CeCo2SnGe (I4mm)

This crystal was modelled from GdCo2SnGe (I4mm; itself made from GdCo2Ge2 by substitution) by replacing Gd by Ce.

Structure relaxed by PBE in the program VASP. Relaxed separately: the machine-learned potential PET-OMat-S.

Computing times, on virtual CPUs of a shared server
Method | k-points | One run
PBE (VASP) | 10×10×10 | 2.5 min on 16 CPUs
PET-OMat-S | n/a | under 1 s on 1 CPU
One run is the wall time to compute the 5-atom cell from scratch, at fixed geometry with those k-points, plus any analysis of its bands, orbitals and charges, which differs between methods.

The density of states is a broadened average over interpolated bands, and can be 20% or more from the value at the Fermi level itself. The orbitals' densities at the program's own Fermi level add up to more than the PBE density of states. Two such values in three are over 10% too low, and some by half. PBE: The 4f electrons are frozen in the core as in Lu3+, so there are no 4f levels or moments; without U the 4f levels lie too near the Fermi level. The spins were started parallel, and another order may lie lower.

The crystal is tetragonal (I4mm). Its primitive cell in extended XYZ format, in Å:
5
Lattice="0 -4.2039 0 -4.2039 0 0 2.1019 -2.1019 -5.1888" pbc="T T T"
Co 0 -2.102 -2.448
Co -2.102 -4.204 -2.448
Ge -2.102 -2.102 -1.433
Sn 0 -4.204 -3.852
Ce 0 -4.204 -0.197

At 0 K, PET-OMat-S finds no imaginary vibration in a supercell of 40 atoms.

Property | Method and value
Formation energy (eV/atom) | PBE gives −0.410, PET-OMat-S gives −0.411
Spin moment per atom (μB) | PBE gives 0.25
Volume per atom (Å³) | PBE gives 18.34, PET-OMat-S gives 18.33
Bulk modulus (GPa) | PET-OMat-S gives 95
Density of states at E_F (states/eV per atom) | PBE gives 1.52

It has no band gap in PBE, and the states at the Fermi level are mainly Ce f and Co d.